Relaxed structures: GeBi3SbTe7

One point defect at a time was put into GeBi3SbTe7: Sb interstitial; O interstitial. The perfect cell has 36 atoms. Its lattice was held, and the atoms relaxed.

GeBi3SbTe7 (P3m1), relaxed in rVV10:
{"group": "P3m1", "cell": {"a": 4.438, "c": 24.168}, "sites": [["Bi", "1b", "1/3", "2/3", 0.5852], ["Bi", "1b", "1/3", "2/3", 0.8447], ["Bi", "1c", "2/3", "1/3", 0.412], ["Ge", "1a", 0, 0, 0.0029], ["Sb", "1c", "2/3", "1/3", 0.1567], ["Te", "1a", 0, 0, 0.2267], ["Te", "1a", 0, 0, 0.4984], ["Te", "1a", 0, 0, 0.7713], ["Te", "1b", "1/3", "2/3", 0.0727], ["Te", "1b", "1/3", "2/3", 0.3384], ["Te", "1c", "2/3", "1/3", 0.6586], ["Te", "1c", "2/3", "1/3", 0.9323]]}

A neutral Sb interstitial in GeBi3SbTe7 (P3m1), 36-atom cell, relaxed in rVV10:
{"group": "P31m", "cell": {"a": 7.687, "c": 24.168}, "sites": [["Bi", "1a", 0, 0, 0.1363], ["Bi", "1a", 0, 0, 0.4331], ["Bi", "2b", "1/3", "2/3", 0.1394], ["Bi", "2b", "1/3", "2/3", 0.4294], ["Bi", "3c", 0, 0.669, 0.5986], ["Ge", "3c", 0, 0.3301, 0.9868], ["Sb", "1a", 0, 0, 0.2835], ["Sb", "3c", 0, 0.666, 0.8406], ["Te", "1a", 0, 0, 0.6708], ["Te", "1a", 0, 0, 0.9224], ["Te", "2b", "1/3", "2/3", 0.6701], ["Te", "2b", "1/3", "2/3", 0.9224], ["Te", "3c", 0, 0.332, 0.5122], ["Te", "3c", 0, 0.3344, 0.7724], ["Te", "3c", 0, 0.3435, 0.216], ["Te", "3c", 0, 0.658, 0.3544], ["Te", "3c", 0, 0.671, 0.0578]]}

A neutral O interstitial in GeBi3SbTe7 (P3m1), 36-atom cell, relaxed in rVV10:
37
Lattice="6.6572 3.8435 0 6.6572 -3.8435 0 0 0 -24.1678" pbc="T T T"
Te 6.663 -1.313 -22.588
Te 4.458 2.53 -22.587
Te 8.894 2.495 -22.597
Bi 2.197 1.136 -20.506
Bi 6.621 1.198 -20.473
Bi 11.085 1.194 -20.475
Te 8.88 -0.14 -18.777
Te 4.425 -0.049 -18.695
Te 6.677 3.793 -18.692
Te 8.907 2.167 -16.149
O 2.221 0.276 -15.95
Te 6.634 -1.096 -15.892
Te 11.177 -1.099 -15.893
Bi 4.498 -2.446 -14.108
Bi 8.9 -2.29 -14.144
Bi 6.651 1.397 -14.109
Te 6.73 -3.722 -12.037
Te 4.435 0.121 -12.036
Te 8.911 0.163 -11.99
Bi 6.679 -1.16 -9.964
Bi 11.126 -1.16 -9.962
Bi 2.246 -1.143 -9.915
Te 4.48 -2.464 -8.174
Te 8.909 -2.432 -8.18
Te 6.68 1.378 -8.174
Te 4.432 -0.008 -5.509
Te 8.873 -0.001 -5.506
Te 6.658 3.836 -5.51
Sb 6.614 -1.336 -3.816
Sb 4.389 2.507 -3.817
Sb 8.83 2.513 -3.826
Te 2.233 1.265 -1.804
Te 6.664 1.262 -1.799
Te 11.114 1.261 -1.799
Ge 4.394 -0.105 -0.118
Ge 8.812 -0.103 -0.124
Ge 6.588 3.745 -0.121
